Crystal record: TaNbPd6 (Pmm2)

This crystal was modelled from NbPt3 (Pmmn) by replacing Pt by Pd, then making a 1 + 1 superlattice of Nb and Ta (010) planes.

VASP relaxed the cell in r2SCAN, with PBE PAW potentials (Nb_sv, Pd, Ta_pv), a 450 eV cutoff, Gaussian smearing of 0.1 eV. That geometry also served for the hybrid HSE06 (VASP). A copy was also relaxed with PBEsol (VASP) and the machine-learned potential MACE-MPA-0.

Computing times, on virtual CPUs of a shared Intel Xeon server
Method | k-points | One run
r2SCAN (VASP) | 9×8×7 | not given
r2SCAN (GPAW) | 9×8×7 | 6 min on 8 CPUs
PBEsol (VASP) | 9×8×7 | not given
MS2 (VASP) | 9×8×7 | not given
HSE06 (VASP) | 8×8×6 | not given
MACE-MPA-0 | n/a | under 1 s on 1 CPU
One run is the wall time to compute the 8-atom cell from scratch, at fixed geometry with those k-points, plus any analysis of its bands, orbitals and charges, which differs between methods. HSE06 (VASP) takes its exact exchange from every second k-point along each axis.

HSE06 tends to make a metal's bands too wide and its moments too large, so a GGA is often nearer to measurement. The density of states is a broadened average over interpolated bands, and can be 20% or more from the value at the Fermi level itself.

Method | Formation energy (eV/atom) | Volume per atom (Å³) | Bulk modulus (GPa) | Density of states within 0.4 eV of E_F (states/eV per atom)
r2SCAN | −0.460 | 15.31 | n/a | 0.52
HSE06 | n/a | n/a | n/a | 0.40
PBEsol | −0.485 | 14.96 | n/a | 0.55
MACE-MPA-0 | −0.451 | 15.64 | 191 | n/a

It has no band gap in r2SCAN. It has none in HSE06 either.

At 0 K, MACE-MPA-0 finds no imaginary vibration in a supercell of 64 atoms.

The crystal is orthorhombic (Pmm2). Its primitive cell in extended XYZ format, in Å:
8
Lattice="0 -4.5717 0 -4.8684 0 0 0 0 -5.5016" pbc="T T T"
Ta -4.111 -2.286 -2.751
Nb -0.76 0 0
Pd -4.094 -2.286 0
Pd -0.771 0 -2.751
Pd -1.637 -2.286 -1.378
Pd -3.232 0 -1.377
Pd -1.637 -2.286 -4.123
Pd -3.232 0 -4.125